Computed properties of Nb2WCo6Al3 (P-3m1)

Nb2WCo6Al3 was modelled from Nb2WRu6Al3 (P-3m1; itself made from NbRu2Al by substitution) by replacing Ru by Co.

Structure relaxed by PBEsol in the program VASP. Also run on that structure: all-electron LDA (FLEUR). Relaxed separately: the machine-learned potential MACE-MPA-0.

Computing times, on virtual CPUs of a shared Intel Xeon server
Method | k-points | One run
PBEsol (VASP) | 8×8×3 | not given
LDA (FLEUR) | 8×8×3 | 20 min on 6 CPUs
MACE-MPA-0 | n/a | under 1 s on 1 CPU
One run is the wall time to compute the 12-atom cell from scratch, at fixed geometry with those k-points, plus any analysis of its bands, orbitals and charges, which differs between methods.

The density of states is a broadened average over interpolated bands, and can be 20% or more from the value at the Fermi level itself. Bulk Nb2WCo6Al3 was computed with parallel spins. At its relaxed geometry under PBEsol, one antiparallel start ends about 70 meV per magnetic atom higher, and no other order was tried.

Property | PBEsol | MACE-MPA-0 | LDA
Formation energy (eV/atom) | −0.362 | −0.339 | n/a
Spin moment per atom (μB) | 0.52 | n/a | 0.41
Volume per atom (Å³) | 12.63 | 12.87 | n/a
Bulk modulus (GPa) | n/a | 222 | n/a
Density of states within 0.4 eV of E_F (states/eV per atom) | 0.72 | n/a | 0.87

It has no band gap in PBEsol, and the states at the Fermi level are mainly Co d.

At 0 K, MACE-MPA-0 finds no imaginary vibration in a supercell of 48 atoms.

data_Nb2WCo6Al3
_symmetry_space_group_name_H-M 'P-3m1'
_symmetry_Int_Tables_number 164
_cell_length_a 4.149
_cell_length_b 4.149
_cell_length_c 10.17
_cell_angle_alpha 90
_cell_angle_beta 90
_cell_angle_gamma 120
loop_
_atom_site_label
_atom_site_fract_x
_atom_site_fract_y
_atom_site_fract_z
Al1 0.3333 0.6667 0.1651
Al2 0 0 0.5
Nb1 0.6667 0.3333 0.3334
Co1 0.6667 0.3333 0.0799
Co2 0 0 0.2453
Co3 0.3333 0.6667 0.4156
W1 0 0 0